Relaxed structures: HfZrO4

Biaxial strain was applied to HfZrO4 in the (100) plane. Positive strain is tensile. Indices refer to the conventional cell of the ordered crystal (Pc). The atoms and the rest of the lattice relaxed, so that the only stress is the imposed one.

HfZrO4 (Pc), +0.5% biaxial strain in the (100) plane, relaxed in PBE (VASP):
{"group": "Pc", "cell": {"a": 5.06, "b": 5.321, "c": 5.13, "beta": 90.41}, "sites": [["Hf", "2a", 0.2683, 0.2168, 0.7512], ["O", "2a", 0.0658, 0.1124, 0.1004], ["O", "2a", 0.4617, 0.4765, 0.0016], ["O", "2a", 0.5325, 0.024, 0.4995], ["O", "2a", 0.9354, 0.3845, 0.609], ["Zr", "2a", 0.7363, 0.2813, 0.2503]]}

HfZrO4 (Pc), +1% biaxial strain in the (100) plane, relaxed in PBE (VASP):
{"group": "Pc", "cell": {"a": 5.044, "b": 5.347, "c": 5.156, "beta": 90.43}, "sites": [["Hf", "2a", 0.2681, 0.2162, 0.7524], ["O", "2a", 0.0643, 0.1118, 0.0996], ["O", "2a", 0.4628, 0.474, 0.0011], ["O", "2a", 0.5315, 0.0264, 0.4995], ["O", "2a", 0.937, 0.3852, 0.6081], ["Zr", "2a", 0.7364, 0.2818, 0.2513]]}

HfZrO4 (Pc), +1.5% biaxial strain in the (100) plane, relaxed in PBE (VASP):
{"group": "Pc", "cell": {"a": 5.03, "b": 5.373, "c": 5.181, "beta": 90.45}, "sites": [["Hf", "2a", 0.2677, 0.2153, 0.7537], ["O", "2a", 0.0626, 0.1114, 0.0988], ["O", "2a", 0.4644, 0.471, 0.0004], ["O", "2a", 0.5301, 0.0293, 0.4994], ["O", "2a", 0.9387, 0.3858, 0.6072], ["Zr", "2a", 0.7365, 0.2825, 0.2525]]}

HfZrO4 (Pc), +1.5% biaxial strain in the (100) plane, other dimensions held, relaxed in PBE (VASP):
{"group": "Pc", "cell": {"a": 5.076, "b": 5.373, "c": 5.181, "beta": 90.4}, "sites": [["Hf", "2a", 0.2666, 0.2158, 0.7549], ["O", "2a", 0.0606, 0.1103, 0.097], ["O", "2a", 0.4671, 0.4683, 0.0011], ["O", "2a", 0.5275, 0.0318, 0.5001], ["O", "2a", 0.9408, 0.3869, 0.6052], ["Zr", "2a", 0.7374, 0.2819, 0.2536]]}
